Magnetic moments of SrMnSn2O7 (Ama2)

The starting structure is that of SrVSi2O7 (Ama2), with V replaced by Mn, and Si replaced by Sn.

VASP relaxed the atoms and the lattice in PBE+U, with PBE PAW potentials (O, Mn_pv, Sr_sv, Sn_d), a 520 eV cutoff, Gaussian smearing of 0.05 eV, U = 3.9 eV on Mn d and 3×5×5 k-points along the computed cell's own vectors. r2SCAN was run once at that geometry, with no U, from the same starting spins. The spins are collinear and spin–orbit coupling is left out, so no moment has an orbital part. An atom's moment is the part within a sphere round it, so the atoms' moments needn't add up to the cell's. In a test, such moments on V to Ni lay typically 0.2 to 0.4 μB from measured ordered moments. In a test, a search of spin orders like the one below ended with antiparallel spins for three in four known antiferromagnets, and with parallel ones for seven in eight ferromagnets.

Computing times, on virtual CPUs of a shared Intel Xeon server
Method | k-points | Work | Runs | Total CPU time
PBE+U (VASP) | 3×5×5 | 1 cell of 22 atoms, relaxed | 5 | 4 h
r2SCAN (VASP) | 3×5×5 | 1 cell of 22 atoms, fixed geometry | 1 | 2 h
A total includes any relaxation, mostly from another method's geometry, and further runs for band edges, spin states, other properties or references, whose cells and meshes can differ.

The atoms moved far, or the cell changed much in shape, as it relaxed. So its bonds may not be those of the starting structure. The PBE+U formation energy is against the pure elements, each relaxed by the same method but with no U on Mn. It includes the fitted corrections of Wang et al. (2021) that the Materials Project uses: −0.687 eV for each O and −1.668 eV for each Mn. In a test on known compounds, such values lay typically 0.05 eV per atom from measured enthalpies, and over 0.18 in one case of ten. It doesn't show whether the crystal is stable against other compounds.

The crystal is orthorhombic (Ama2). Its 22-atom cell in JSON:
{"lattice_angstrom": [[7.1742, 0.0, 0.0], [0.0, 9.2971, 2.6781], [0.0, -9.2971, 2.6781]], "species": ["O", "O", "O", "O", "O", "O", "O", "O", "O", "O", "O", "O", "O", "O", "Mn", "Mn", "Sr", "Sr", "Sn", "Sn", "Sn", "Sn"], "fractional": [[0.557, 0.9288, 0.6265], [0.443, 0.6265, 0.9288], [0.9336, 0.4294, 0.0502], [0.0664, 0.0502, 0.4294], [0.75, 0.2296, 0.4679], [0.25, 0.1585, 0.2991], [0.057, 0.6265, 0.9288], [0.5664, 0.4294, 0.0502], [0.75, 0.2991, 0.1585], [0.25, 0.4679, 0.2296], [0.0, 0.5972, 0.5972], [0.4336, 0.0502, 0.4294], [0.943, 0.9288, 0.6265], [0.5, 0.5972, 0.5972], [0.25, 0.8682, 0.1736], [0.75, 0.1736, 0.8682], [0.25, 0.2092, 0.7811], [0.75, 0.7811, 0.2092], [0.4893, 0.3587, 0.5555], [0.0107, 0.3587, 0.5555], [0.9893, 0.5555, 0.3587], [0.5107, 0.5555, 0.3587]]}

Spin moments in μB, in the same order of atoms:
PBE+U: −0.02 −0.02 −0.07 −0.07 0.00 −0.15 −0.02 −0.07 −0.15 0.00 −0.01 −0.07 −0.02 −0.01 3.23 3.23 0.00 0.00 0.03 0.03 0.03 0.03
r2SCAN: 0.02 0.02 −0.03 −0.03 0.01 −0.10 0.02 −0.03 −0.10 0.01 0.00 −0.03 0.02 0.00 2.95 2.95 0.00 0.00 0.03 0.03 0.03 0.03

Property | Method and value
Net spin moment of the 22-atom cell | PBE+U gives 6.00 μB, r2SCAN gives 6.00 μB
Formation energy | PBE+U gives −2.101 eV/atom
Volume | PBE+U gives 16.24 Å³ per atom

In PBE+U the state given has parallel spins, and a gap at the computed k-points. Its spins started with sizes of 5 μB on Mn. The crystal was first relaxed from a start with parallel spins, and one other pattern of signs was then tried at that geometry. The first state is the one given. The other had antiparallel spins that cancel, and lay within 1 meV per atom of Mn of it, above or below. So small a difference leaves the true order open. The relaxation kept the symmetry of the atoms and their starting spins. Any distortions of under 0.02 Å were then averaged out.